Li2NbOsSe6 (R3)

Li2NbOsSe6 was built from Li2NbOsO6 (R3; itself made from LiOsO3 by substitution) by replacing O by Se.

How was it computed?
Structure relaxed by LDA in the program VASP. Relaxed separately: the machine-learned potential SevenNet-0.

Computing times, on virtual CPUs of a shared server
Method | k-points | One run
LDA (VASP) | 6×6×6 | 2.7 min on 2 CPUs
SCAN (VASP) | 6×6×6 | 5.3 min on 4 CPUs
SevenNet-0 | n/a | under 1 s on 1 CPU
One run is the wall time to compute the 10-atom cell from scratch, at fixed geometry with those k-points, plus any analysis of its bands, orbitals and charges, which differs between methods.

The density of states is a broadened average over interpolated bands, and can be 20% or more from the value at the Fermi level itself.

What does the calculation predict?
Property | LDA | SevenNet-0
Formation energy (eV/atom) | −0.523 | −0.447
Volume per atom (Å³) | 19.19 | 20.89
Bulk modulus (GPa) | n/a | 46
Density of states at E_F (states/eV per atom) | 0.67 | n/a

It has no band gap in LDA, and the states at the Fermi level are mainly Se p and Os d.

What is known of its stability?
At 0 K, SevenNet-0 finds no imaginary vibration in a supercell of 80 atoms.

Where are the atoms?
The crystal is trigonal (R3). Its primitive cell in extended XYZ format, in Å:
10
Lattice="-3.2003 -1.8477 -5.4085 0 3.6954 -5.4085 3.2003 -1.8477 -5.4085" pbc="T T T"
Li 0 0 -11.177
Li 0 0 -3.062
Se 1.1 -1.828 -6.871
Se -2.133 -0.039 -6.871
Se 1.033 1.867 -6.871
Se 2.147 0.118 -9.586
Se -0.971 -1.918 -9.586
Se -1.175 1.8 -9.586
Nb 0 0 -8.298
Os 0 0 -0.207